Relaxed structures: MoReS2Se2

Sheets with different numbers of (100) layers were taken from layered MoReS2Se2, stacked as in the bulk. Indices refer to the conventional cell of the ordered crystal (Cm). Each sheet stands free in vacuum, and its atoms and in-plane lattice relaxed.

MoReS2Se2 (Cm), relaxed in PBE+D3(BJ) (VASP):
{"group": "Cm", "cell": {"a": 12.577, "b": 3.175, "c": 5.546, "beta": 97.05}, "sites": [["Mo", "2a", 0.4999, 0, 0.4798], ["Re", "2a", 0.0005, 0, 0.0213], ["S", "2a", 0.1281, 0, 0.371], ["S", "2a", 0.3833, 0, 0.8004], ["Se", "2a", 0.1349, 0.5, 0.8675], ["Se", "2a", 0.3552, 0.5, 0.294]]}

A sheet of MoReS2Se2 (Cm), 1 layer, relaxed in PBE+D3(BJ) (VASP):
6
Lattice="5.5811 0 0 0 3.1532 0 0 0 16.4913" pbc="T T F"
Se 0.948 1.577 6.515
S 3.713 0 6.558
Re 5.433 0 8.184
Mo 2.922 1.577 8.183
S 0.942 1.577 9.628
Se 3.715 0 10.011

A sheet of MoReS2Se2 (Cm), 2 layers, relaxed in PBE+D3(BJ) (VASP):
12
Lattice="5.5597 0 0 0 3.1685 0 0 0 22.7315" pbc="T T F"
Se 0.934 1.584 6.505
S 3.701 0 6.559
Re 5.424 0 8.176
Mo 2.899 1.584 8.169
S 0.931 1.584 9.629
Se 3.694 0 9.99
Se 0.181 0 12.749
S 2.925 1.584 12.828
Mo 2.132 0 14.44
Re 4.662 1.584 14.425
S 0.161 0 15.879
Se 2.938 1.584 16.251
